LaAlTa2O8 (C2)

The starting structure is that of LaNbO4 (C2/c), with Nb replaced by Ta and half of the La replaced by Al in one ordered arrangement.

PBE: plane-wave DFT (VASP), gave the structure
HSE06: hybrid DFT (VASP), at the PBE geometry
MACE-MPA-0: machine-learned potential, relaxed for itself
r2SCAN: meta-GGA DFT (VASP), at the PBE geometry

Computing times, on virtual CPUs of a shared server
Method | k-points | One run
PBE (VASP) | 5×5×6 | 3 min on 2 CPUs
r2SCAN (VASP) | 5×5×6 | 7.1 min on 2 CPUs
HSE06 (VASP) | 3×3×3 | 12 min on 4 CPUs
MACE-MPA-0 | n/a | under 1 s on 1 CPU
One run is the wall time to compute the 12-atom cell from scratch, at fixed geometry with those k-points, plus any analysis of its bands, orbitals and charges, which differs between methods.

The crystal is monoclinic (C2). Its primitive cell in POSCAR format:
LaAlTa2O8
1.0
5.9074 1.8787 2.7557
-5.9074 1.8787 2.7557
0 -4.9778 0
O Al La Ta
8 1 1 2
Direct
0.8292 0.7298 0.5402
0.2702 0.1708 0.4598
0.1839 0.2408 0.952
0.7592 0.8161 0.048
0.0661 0.652 0.1208
0.348 0.9339 0.8792
0.0321 0.3944 0.4596
0.6056 0.9679 0.5404
0.2841 0.7159 0.5
0.6191 0.3809 0
0.0864 0.9136 0
0.9161 0.0839 0.5

La has 6 O at 2.36 to 2.50 Å; Ta has 6 O at 1.93 to 2.24 Å; Al has 4 O at 1.81 to 1.85 Å.

Band gap (eV): PBE gives 3.45, HSE06 gives 4.97, r2SCAN gives 3.93
Formation energy (eV/atom): PBE gives −2.951, MACE-MPA-0 gives −3.124
Volume per atom (Å³): PBE gives 13.51, MACE-MPA-0 gives 13.55
Bulk modulus (GPa): MACE-MPA-0 gives 91
Harmonic-mean electron mass (m_e): PBE gives 0.940, r2SCAN gives 0.970

In PBE the gap is indirect; the valence edge is mainly O p; the conduction edge is mainly Ta d.

At 0 K, MACE-MPA-0 finds no imaginary vibration in a supercell of 24 atoms.